Relaxed structures: Mg2GeO4

In Mg2GeO4, a fraction x of the Ge atoms was replaced by Zr. Every composition used one cell of 14 atoms with 2 of these sites, and the atoms and the lattice relaxed.

Mg2GeO4 (I-42d), relaxed in LDA (SIESTA):
{"group": "I-42d", "cell": {"a": 6.998, "c": 6.194}, "sites": [["Ge", "4b", 0, 0, 0.5], ["Mg", "8d", 0.204, 0.25, 0.125], ["O", "16e", 0.0371, 0.2303, 0.3841]]}

Mg4ZrGeO8 (I-4), relaxed in r2SCAN (our DFT code):
{"group": "I-4", "cell": {"a": 7.215, "c": 6.958}, "sites": [["Ge", "2b", 0, 0, 0.5], ["Mg", "8g", 0.1334, 0.2456, 0.1314], ["O", "8g", 0.021, 0.7245, 0.9061], ["O", "8g", 0.024, 0.7931, 0.3638], ["Zr", "2d", 0, 0.5, 0.75]]}

Mg4ZrGeO8 (I-4), relaxed in LDA (SIESTA):
{"group": "I-4", "cell": {"a": 7.151, "c": 6.884}, "sites": [["Ge", "2b", 0, 0, 0.5], ["Mg", "8g", 0.1382, 0.2446, 0.1316], ["O", "8g", 0.0082, 0.7326, 0.8969], ["O", "8g", 0.0144, 0.7833, 0.3707], ["Zr", "2d", 0, 0.5, 0.75]]}
